Relaxed structures: BaPd2Al5

In BaPd2Al5, every Al atom was replaced by Zn or In. Each began in the structure of BaPd2Al5, and the atoms and the lattice relaxed within its symmetry.

BaPd2Al5 (Immm), relaxed in PBEsol (VASP):
{"group": "Immm", "cell": {"a": 4.174, "b": 7.307, "c": 10.184}, "sites": [["Al", "2d", 0, 0.5, 0], ["Al", "8l", 0, 0.188, 0.3423], ["Ba", "2a", 0, 0, 0], ["Pd", "4j", 0, 0.5, 0.2335]]}

BaPd2Zn5 (Immm), relaxed in PBEsol (VASP):
{"group": "Immm", "cell": {"a": 4.084, "b": 7.354, "c": 9.987}, "sites": [["Ba", "2a", 0, 0, 0], ["Pd", "4j", 0, 0.5, 0.2463], ["Zn", "2d", 0, 0.5, 0], ["Zn", "8l", 0, 0.1804, 0.3479]]}

BaPd2In5 (Immm), relaxed in PBEsol (VASP):
{"group": "Immm", "cell": {"a": 4.42, "b": 7.925, "c": 10.853}, "sites": [["Ba", "2a", 0, 0, 0], ["In", "2d", 0, 0.5, 0], ["In", "8l", 0, 0.1936, 0.346], ["Pd", "4j", 0, 0.5, 0.2396]]}

BaPd2Zn5 (Immm), held on the lattice of BaPd2Al5, relaxed in r2SCAN (VASP):
{"group": "Immm", "cell": {"a": 4.205, "b": 7.345, "c": 10.265}, "sites": [["Ba", "2a", 0, 0, 0], ["Pd", "4j", 0, 0.5, 0.2403], ["Zn", "2d", 0, 0.5, 0], ["Zn", "8l", 0, 0.1802, 0.3427]]}

BaPd2Zn5 (Immm), held on the lattice of BaPd2Al5, relaxed in PBEsol (VASP):
{"group": "Immm", "cell": {"a": 4.174, "b": 7.307, "c": 10.184}, "sites": [["Ba", "2a", 0, 0, 0], ["Pd", "4j", 0, 0.5, 0.242], ["Zn", "2d", 0, 0.5, 0], ["Zn", "8l", 0, 0.1803, 0.3441]]}
